Computed properties of Fe4Co2PtNi3 (Amm2)

The starting structure is that of NiFe (P4/mmm), with 1/5 of the Fe replaced by Pt and 2/5 of the Ni replaced by Co in one ordered arrangement.

How was it computed?
Structure relaxed by r2SCAN in the program VASP. Relaxed separately: PBEsol (VASP) and the machine-learned potential PET-OMat-S.

Computing times, on virtual CPUs of a shared Intel Xeon server
Method | k-points | One run
r2SCAN (VASP) | 10×9×9 | not given
PBEsol (VASP) | 10×9×9 | not given
PET-OMat-S | n/a | under 1 s on 1 CPU
PBEsol+DMFT (w2dynamics) | 10×10×10 | 37 min on 16 CPUs
One run is the wall time to compute the 10-atom cell from scratch, at fixed geometry with those k-points, plus any analysis of its bands, orbitals and charges, which differs between methods. DMFT's k-points and times are for primitive cells, which can have fewer atoms, and one run covers its bands and all the iterations of its loop.

r2SCAN tends to overstate a metal's moments. The spins were started parallel, and another order may lie lower. The k-mesh alone can make changes of about 3% in the density of states, so its trend here is hardly resolved.

What does the calculation predict?
Method | Formation energy (eV/atom) | Spin moment per atom (μB) | Volume per atom (Å³) | Bulk modulus (GPa)
r2SCAN | −0.113 | 1.78 | 11.70 | n/a
PBEsol | −0.052 | 1.57 | 11.23 | n/a
PET-OMat-S | −0.062 | n/a | 11.69 | 155

It has no band gap in r2SCAN, and the states at the Fermi level are mainly Fe d, Co d and Ni d. The force field EAM has no result, as it relaxes the crystal to another structure. Dynamical mean-field theory (PBEsol+DMFT in w2dynamics; U = 7.3 eV and J = 0.88 eV on Co d; U = 6.6 eV and J = 0.82 eV on Fe d; U = 8.5 eV and J = 0.93 eV on Ni d) describes the paramagnet at 600 K. Such results depend on U and J. The paramagnet is a bad metal, in which d electrons of Fe scatter too strongly to form quasiparticles, so it has no mass enhancement. It has unscreened d moments of up to 2.4 μB.

What is known of its stability?
At 0 K, PET-OMat-S finds no imaginary vibration in a supercell of 40 atoms.

Where are the atoms?
{"space_group": "Amm2 (No. 38)", "abc_angstrom": [3.467, 3.693, 18.276], "angles": [90, 90, 90], "sites": [["Fe", "2a", 0, 0, 0.9966], ["Fe", "2a", 0, 0, 0.5984], ["Fe", "2a", 0, 0, 0.8024], ["Fe", "2a", 0, 0, 0.4014], ["Co", "2b", 0.5, 0, 0.0949], ["Co", "2b", 0.5, 0, 0.7035], ["Ni", "2b", 0.5, 0, 0.4968], ["Ni", "2b", 0.5, 0, 0.3049], ["Ni", "2b", 0.5, 0, 0.9004], ["Pt", "2a", 0, 0, 0.2007]]}